Crystal record: MgAl2Se4 (Ama2)

MgAl2Se4 was derived from MgAl2Se4 (I-4) by rearranging the Mg and Al atoms into a pattern of space group Ama2.

Method
HSE06: hybrid DFT (VASP), gave the structure
r2SCAN: meta-GGA DFT (VASP), relaxed for itself
MACE-MPA-0: machine-learned potential, relaxed for itself

Computing times, on virtual CPUs of a shared AMD EPYC server
Method | k-points | One run
HSE06 (VASP) | 3×3×2 | 4.3 min on 8 CPUs
r2SCAN (VASP) | 4×4×3 | 4.8 min on 1 CPU
MS-PBEl (VASP) | 4×4×3 | 3.1 min on 1 CPU
r2SCAN0 (VASP) | 2×2×2 | 2 min on 4 CPUs
MACE-MPA-0 | n/a | under 1 s on 1 CPU
One run is the wall time to compute the 14-atom cell from scratch, at fixed geometry with those k-points, plus any analysis of its bands, orbitals and charges, which differs between methods. Semilocal runs correct the energies, forces and stresses of HSE06 (VASP) for a coarse k-mesh, and a single run's time leaves them out.

The HSE06 k-mesh is coarse, which can put its gap about 0.05 eV off.

Structure
Orthorhombic, Ama2 (No. 40), with a = 8.039 Å, b = 8.099 Å, c = 10.991 Å
Mg 4a (0, 0, 0.9937)
Al 4a (0, 0, 0.5076), 4b (1/4, 0.230, 0.7510)
Se 8c (0.000, 0.242, 0.6315), 4b (1/4, 0.485, 0.3596), 4b (3/4, 0.012, 0.3749)

Mg has 4 Se at 2.50 to 2.58 Å; Al has 4 Se at 2.32 to 2.49 Å.

Properties
Band gap (eV): HSE06 gives 2.62, r2SCAN gives 2.20
Formation energy (eV/atom): HSE06 gives −1.107, r2SCAN gives −1.133, MACE-MPA-0 gives −0.965
Volume per atom (Å³): HSE06 gives 25.56, r2SCAN gives 25.51, MACE-MPA-0 gives 26.18
Bulk modulus (GPa): MACE-MPA-0 gives 36
Harmonic-mean electron mass (m_e): r2SCAN gives 0.249
Harmonic-mean hole mass (m_e): r2SCAN gives 0.85

In HSE06 the gap is direct in this ordered cell; the valence edge is mainly Se p; the conduction edge is mainly Al s and Se s. r2SCAN0 typically makes a semiconductor's gap 0.7 eV too wide. The hybrid r2SCAN0 in the program VASP disagrees on the band gap, giving 3.63 eV.

Stability
At 0 K, MACE-MPA-0 finds no imaginary vibration in a supercell of 56 atoms. In HSE06 another ordering, of space group I-4, lies 39 meV/atom lower.